Tetragonal La2AuO2 from first principles

La2AuO2 was built from Y2AuO2 (I4/mmm) by replacing Y by La.

How was it computed?
r2SCAN: meta-GGA DFT (our DFT code), gave the structure
PBEsol: plane-wave DFT (our DFT code), relaxed for itself

Computing times, on virtual CPUs of a shared AMD EPYC server
Method | k-points | One run
r2SCAN (our DFT code) | 10×10×10 | 45 s on 1 CPU
PBEsol (our DFT code) | 10×10×10 | 32 s on 1 CPU
r2SCAN+rVV10 (VASP) | 10×10×10 | not given
OFR2 (VASP) | 10×10×10 | not given
HSE06 (our DFT code) | 8×8×8 | 35 s on 6 CPUs
One run is the wall time to compute the 5-atom cell from scratch, at fixed geometry with those k-points, plus any analysis of its bands, orbitals and charges, which differs between methods.

The plasma energy is the unscreened one, from the bands' slopes on the Fermi surface, which was sampled on a fine grid of its own, and not on the k-mesh. It is not the plasmon's energy, which is shifted by transitions between bands. Among metals that have been measured, Drude fits to optical data mostly come within 10% of such values for simple and noble metals. They are up to about 40% lower for transition metals and their compounds, and lower still for strongly correlated ones. The mean over directions is a root mean square, and can be far from the value in any one direction: here the values in the basal plane and along c differ by a factor of up to 8.6. In so anisotropic a metal, the value for the direction that conducts least is rough, and can be off twofold or more. Spin-orbit coupling can matter with Au: in tests on metals with 5d elements, it lowered the plasma energy by 5% typically and 17% at most. The resistivity is only the part that phonons cause in a perfect, ordered crystal, by the Boltzmann equation with harmonic phonons and no thermal expansion. In tests, half of 74 compounds measured 1.1 to 2 times r2SCAN's value, or 1.2 to 2.1 times PBEsol's, in part from their defects. A quarter measured more, carbides often several times as much, and a few about a third less than was computed. Oxides are less sure: in IrO₂, both functionals give only about a quarter of a clean crystal's value. Spin-orbit coupling is left out, and can matter with Au: in tests with Ta, W, Re, Ir and Pt, leaving it out put the resistivity 4 to 36% low. The mean over directions is the inverse of the mean conductivity, and is near a polycrystal's value.

Where are the atoms?
The crystal is tetragonal (I4/mmm). Its primitive cell in extended XYZ format, in Å:
5
Lattice="-4.0808 0 0 0 4.0808 0 2.0404 -2.0404 -6.3767" pbc="T T T"
O -2.04 0 -3.188
O 0 2.04 -3.188
La -2.04 2.04 -1.972
La 0 0 -4.405
Au 0 0 0

What does the calculation predict?
Property | r2SCAN | PBEsol
Formation energy (eV/atom) | −2.763 | −2.552
Volume per atom (Å³) | 21.24 | 20.48
Resistivity from phonons at 300 K (mean over directions), in μΩ cm | 26.7 | 24.6
Drude plasma energy (mean over directions), in eV | 3.24 | 3.23

It has no band gap in r2SCAN. It has none in HSE06 either.

What is known of its stability?
At 0 K, r2SCAN finds no imaginary vibration in a supercell of 320 atoms.